Relaxed structures: Sc2CdSe4

In Sc2CdSe4, one Sc atom in 8 was replaced by Ti, Mn or Hf. All runs used one cell of 28 atoms, in which the atoms and the lattice relaxed.

Mn substituting for Sc in Sc2CdSe4 (I41/amd), 1 in 8, spin-polarized, relaxed in PBEsol:
{"group": "P2/m", "cell": {"a": 7.887, "b": 7.87, "c": 11.071, "beta": 90.02}, "sites": [["Cd", "2m", 0.2467, 0, 0.8699], ["Cd", "2n", 0.2477, 0.5, 0.6206], ["Mn", "1c", 0, 0, 0.5], ["Sc", "1b", 0, 0.5, 0], ["Sc", "1e", 0.5, 0.5, 0], ["Sc", "1g", 0.5, 0, 0.5], ["Sc", "4o", 0.2496, 0.2509, 0.2514], ["Se", "2m", 0.0174, 0, 0.2721], ["Se", "2m", 0.4784, 0, 0.2587], ["Se", "2n", 0.0195, 0.5, 0.2412], ["Se", "2n", 0.4814, 0.5, 0.2428], ["Se", "4o", 0.2409, 0.222, 0.4932], ["Se", "4o", 0.2491, 0.2677, 0.0091]]}

Mn substituting for Sc in Sc2CdSe4 (I41/amd), 1 in 8, spin-polarized, relaxed in r2SCAN:
{"group": "P2/m", "cell": {"a": 7.967, "b": 7.955, "c": 11.198, "beta": 90.01}, "sites": [["Cd", "2m", 0.2478, 0, 0.629], ["Cd", "2n", 0.2484, 0.5, 0.8779], ["Mn", "1a", 0, 0, 0], ["Sc", "1d", 0.5, 0, 0], ["Sc", "1f", 0, 0.5, 0.5], ["Sc", "1h", 0.5, 0.5, 0.5], ["Sc", "4o", 0.2496, 0.2507, 0.2486], ["Se", "2m", 0.0181, 0, 0.2308], ["Se", "2m", 0.4785, 0, 0.2412], ["Se", "2n", 0.0197, 0.5, 0.2591], ["Se", "2n", 0.4809, 0.5, 0.2582], ["Se", "4o", 0.245, 0.225, 0.0077], ["Se", "4o", 0.2491, 0.2682, 0.4907]]}

Mn substituting for Sc in Sc2CdSe4 (I41/amd), 1 in 8, spin-polarized, relaxed in HSE06:
{"group": "P2/m", "cell": {"a": 7.98, "b": 7.986, "c": 11.163, "beta": 90.03}, "sites": [["Cd", "2m", 0.252, 0, 0.8718], ["Cd", "2n", 0.2513, 0.5, 0.6218], ["Mn", "1g", 0.5, 0, 0.5], ["Sc", "1b", 0, 0.5, 0], ["Sc", "1c", 0, 0, 0.5], ["Sc", "1e", 0.5, 0.5, 0], ["Sc", "4o", 0.2492, 0.2515, 0.2521], ["Se", "2m", 0.0224, 0, 0.2582], ["Se", "2m", 0.48, 0, 0.2686], ["Se", "2n", 0.0197, 0.5, 0.2414], ["Se", "2n", 0.4787, 0.5, 0.2417], ["Se", "4o", 0.2513, 0.2696, 0.0091], ["Se", "4o", 0.2522, 0.2255, 0.4924]]}

Hf substituting for Sc in Sc2CdSe4 (I41/amd), 1 in 8, relaxed in PBEsol:
{"group": "P2/m", "cell": {"a": 7.892, "b": 7.911, "c": 11.15, "beta": 90.14}, "sites": [["Cd", "2m", 0.2453, 0, 0.8764], ["Cd", "2n", 0.251, 0.5, 0.6285], ["Hf", "1g", 0.5, 0, 0.5], ["Sc", "1b", 0, 0.5, 0], ["Sc", "1c", 0, 0, 0.5], ["Sc", "1e", 0.5, 0.5, 0], ["Sc", "4o", 0.2501, 0.2501, 0.2489], ["Se", "2m", 0.0212, 0, 0.2609], ["Se", "2m", 0.4849, 0, 0.2615], ["Se", "2n", 0.021, 0.5, 0.2416], ["Se", "2n", 0.4789, 0.5, 0.2402], ["Se", "4o", 0.2503, 0.2693, 0.0097], ["Se", "4o", 0.253, 0.2304, 0.492]]}

Hf substituting for Sc in Sc2CdSe4 (I41/amd), 1 in 8, relaxed in r2SCAN:
{"group": "P2/m", "cell": {"a": 7.967, "b": 7.984, "c": 11.264, "beta": 90.1}, "sites": [["Cd", "2m", 0.2453, 0, 0.8761], ["Cd", "2n", 0.2515, 0.5, 0.6285], ["Hf", "1g", 0.5, 0, 0.5], ["Sc", "1b", 0, 0.5, 0], ["Sc", "1c", 0, 0, 0.5], ["Sc", "1e", 0.5, 0.5, 0], ["Sc", "4o", 0.2499, 0.2504, 0.2488], ["Se", "2m", 0.0214, 0, 0.261], ["Se", "2m", 0.4847, 0, 0.2622], ["Se", "2n", 0.0207, 0.5, 0.2415], ["Se", "2n", 0.4789, 0.5, 0.24], ["Se", "4o", 0.2502, 0.2693, 0.0098], ["Se", "4o", 0.2535, 0.2299, 0.4919]]}

Hf substituting for Sc in Sc2CdSe4 (I41/amd), 1 in 8, relaxed in HSE06:
{"group": "P2/m", "cell": {"a": 7.956, "b": 7.991, "c": 11.274, "beta": 90.12}, "sites": [["Cd", "2m", 0.2452, 0, 0.8766], ["Cd", "2n", 0.2514, 0.5, 0.6279], ["Hf", "1g", 0.5, 0, 0.5], ["Sc", "1b", 0, 0.5, 0], ["Sc", "1c", 0, 0, 0.5], ["Sc", "1e", 0.5, 0.5, 0], ["Sc", "4o", 0.2499, 0.2505, 0.2496], ["Se", "2m", 0.0218, 0, 0.2611], ["Se", "2m", 0.4844, 0, 0.2619], ["Se", "2n", 0.0214, 0.5, 0.241], ["Se", "2n", 0.4782, 0.5, 0.2397], ["Se", "4o", 0.2502, 0.2698, 0.0103], ["Se", "4o", 0.253, 0.2296, 0.4917]]}
